Relaxed structures: In2Ga3Al2P7

The amount of Ge in In2Ga3Al2P7 was varied, by putting it in place of one Al atom (site 1 of 2) in cells of 42 and 28 atoms. In each cell the atoms and the lattice relaxed.

Ge substituting for Al (site 1 of 2) in In2Ga3Al2P7 (R3m), 16.7% Ge, spin-polarized, relaxed in r2SCAN:
42
Lattice="-0.0001 -6.8584 -0.0001 5.9395 3.4293 -0.0001 -1.9801 1.1432 22.5882" pbc="T T T"
P 0.005 -2.284 0.872
P 3.955 -2.284 0.872
P 1.98 1.137 0.872
Ga 0.002 -2.285 3.225
Ga 3.958 -2.285 3.225
Ga 1.98 1.141 3.225
P 0 -4.572 3.971
P 1.98 -1.143 3.977
P 3.96 2.286 3.971
In 0 -4.573 6.524
In 1.979 -1.143 6.529
In 3.96 2.287 6.524
P 1.98 -3.43 7.505
P -0.001 0.001 7.508
P 3.96 0.001 7.505
Ga 1.98 -3.43 9.857
Ga 0 0 9.861
Ga 3.96 0 9.857
P 0 -2.288 10.604
P 3.958 -2.285 10.604
P 1.981 1.144 10.604
Ga 0 -2.288 12.967
Ga 3.958 -2.285 12.967
Ga 1.981 1.144 12.967
P 0 -4.579 13.721
P 1.973 -1.139 13.721
P 3.966 2.29 13.721
Al -0.001 -4.568 16.087
Al 1.983 -1.145 16.087
Al 3.955 2.284 16.087
P 1.979 -3.429 16.807
P 0 0 16.848
P 3.959 0 16.807
Al 1.979 -3.429 19.164
Al 3.959 0.001 19.164
Ge 0 0 19.254
P -0.001 -2.361 19.93
P 3.894 -2.248 19.929
P 2.044 1.181 19.93
In 0 -2.293 22.481
In 3.954 -2.283 22.48
In 1.986 1.146 22.481

Ge substituting for Al (site 1 of 2) in In2Ga3Al2P7 (R3m), 16.7% Ge, spin-polarized, relaxed in PBEsol:
42
Lattice="-0.0001 -6.8396 -0.0001 5.9232 3.4199 -0.0001 -1.9748 1.1402 22.5039" pbc="T T T"
P 0.004 -2.278 0.867
P 3.947 -2.279 0.867
P 1.975 1.136 0.867
Ga 0.001 -2.279 3.217
Ga 3.948 -2.279 3.217
Ga 1.975 1.139 3.217
P 0 -4.56 3.957
P 1.974 -1.14 3.961
P 3.949 2.28 3.957
In 0 -4.56 6.498
In 1.974 -1.139 6.501
In 3.949 2.28 6.498
P 1.974 -3.42 7.473
P -0.001 0 7.477
P 3.949 0 7.473
Ga 1.974 -3.42 9.821
Ga 0 0 9.826
Ga 3.949 0 9.821
P 0 -2.282 10.563
P 3.947 -2.279 10.563
P 1.976 1.141 10.563
Ga 0 -2.282 12.921
Ga 3.946 -2.278 12.921
Ga 1.976 1.141 12.921
P 0 -4.568 13.666
P 1.967 -1.136 13.666
P 3.955 2.284 13.666
Al -0.001 -4.556 16.029
Al 1.977 -1.141 16.029
Al 3.945 2.279 16.029
P 1.973 -3.419 16.742
P 3.948 0.001 16.742
P -0.001 0 16.787
Al 1.973 -3.42 19.094
Al 3.948 0.002 19.094
Ge -0.001 0.001 19.181
P -0.001 -2.338 19.858
P 3.897 -2.25 19.856
P 2.024 1.17 19.858
In 0 -2.284 22.398
In 3.945 -2.278 22.397
In 1.978 1.142 22.398

Ge substituting for Al (site 1 of 2) in In2Ga3Al2P7 (R3m), 25% Ge, relaxed in r2SCAN:
28
Lattice="-1.9879 -3.4432 0 1.9879 -3.4432 0 -1.9879 -1.1477 44.9393" pbc="T T T"
P 0 -2.295 0.898
Ga 0 -2.295 3.25
P 0 -4.591 3.992
In 0 -4.591 6.545
P -1.988 -3.443 7.515
Ga -1.988 -3.443 9.866
P 0 -2.295 10.595
Ga 0 -2.295 12.952
P 0 -4.591 13.695
Al 0 -4.591 16.049
P -1.988 -3.443 16.763
Ge -1.988 -3.443 19.115
P 0 -2.295 19.741
In 0 -2.295 22.315
P 0 -4.591 23.269
Ga 0 -4.591 25.64
P -1.988 -3.443 26.358
In -1.988 -3.443 28.914
P -1.988 -5.739 29.882
Ga -1.988 -5.739 32.236
P 0 -4.591 32.972
Ga 0 -4.591 35.336
P -1.988 -3.443 36.085
Al -1.988 -3.443 38.453
P -1.988 -5.739 39.197
Al -1.988 -5.739 41.573
P 0 -4.591 42.31
In 0 -4.591 44.867

Ge substituting for Al (site 1 of 2) in In2Ga3Al2P7 (R3m), 25% Ge, relaxed in PBEsol:
28
Lattice="-1.9826 -3.434 0 1.9826 -3.434 0 -1.9826 -1.1447 44.7651" pbc="T T T"
P 0 -2.289 0.895
Ga 0 -2.289 3.243
P 0 -4.579 3.978
In 0 -4.579 6.518
P -1.983 -3.434 7.483
Ga -1.983 -3.434 9.83
P 0 -2.289 10.551
Ga 0 -2.289 12.904
P 0 -4.579 13.638
Al 0 -4.579 15.99
P -1.983 -3.434 16.694
Ge -1.983 -3.434 19.042
P 0 -2.289 19.667
In 0 -2.289 22.226
P 0 -4.579 23.177
Ga 0 -4.579 25.543
P -1.983 -3.434 26.255
In -1.983 -3.434 28.799
P -1.983 -5.723 29.761
Ga -1.983 -5.723 32.111
P 0 -4.579 32.84
Ga 0 -4.579 35.2
P -1.983 -3.434 35.941
Al -1.983 -3.434 38.306
P -1.983 -5.723 39.046
Al -1.983 -5.723 41.418
P 0 -4.579 42.152
In 0 -4.579 44.696
